Relaxed structures: Sc6TeSSe

In Sc6TeSSe, every Sc atom was replaced by Fe, Ga or Lu. Each began in the structure of Sc6TeSSe, and the atoms and the lattice relaxed within its symmetry.

Sc6TeSSe (Cm), relaxed in PBEsol (GPAW):
{"group": "Cm", "cell": {"a": 11.289, "b": 3.676, "c": 8.899, "beta": 92.63}, "sites": [["S", "2a", 0.238, 0.5, 0.2574], ["Sc", "2a", 0.0748, 0, 0.2721], ["Sc", "2a", 0.1394, 0.5, 0.5351], ["Sc", "2a", 0.145, 0.5, 0.9566], ["Sc", "2a", 0.3477, 0, 0.0886], ["Sc", "2a", 0.3582, 0, 0.4393], ["Sc", "2a", 0.4549, 0.5, 0.7054], ["Se", "2a", 0.4892, 0.5, 0.9981], ["Te", "2a", 0.2528, 0, 0.7474]]}

Lu6TeSSe (Cm), relaxed in r2SCAN (VASP):
{"group": "Cm", "cell": {"a": 12.138, "b": 3.789, "c": 9.791, "beta": 94.91}, "sites": [["Lu", "2a", 0.0773, 0, 0.273], ["Lu", "2a", 0.139, 0.5, 0.5516], ["Lu", "2a", 0.1421, 0.5, 0.9477], ["Lu", "2a", 0.3521, 0, 0.0898], ["Lu", "2a", 0.3575, 0, 0.4394], ["Lu", "2a", 0.4502, 0.5, 0.7126], ["S", "2a", 0.233, 0.5, 0.2178], ["Se", "2a", 0.4918, 0.5, 0.0011], ["Te", "2a", 0.2571, 0, 0.767]]}

Lu6TeSSe (Cm), held on the lattice of Sc6TeSSe, relaxed in PBEsol (GPAW):
{"group": "Cm", "cell": {"a": 11.289, "b": 3.676, "c": 8.899, "beta": 92.64}, "sites": [["Lu", "2a", 0.0673, 0, 0.2764], ["Lu", "2a", 0.1426, 0.5, 0.5402], ["Lu", "2a", 0.1442, 0.5, 0.9517], ["Lu", "2a", 0.345, 0, 0.0894], ["Lu", "2a", 0.3605, 0, 0.4371], ["Lu", "2a", 0.4596, 0.5, 0.7019], ["S", "2a", 0.2345, 0.5, 0.2551], ["Se", "2a", 0.4872, 0.5, 0.9964], ["Te", "2a", 0.259, 0, 0.7517]]}
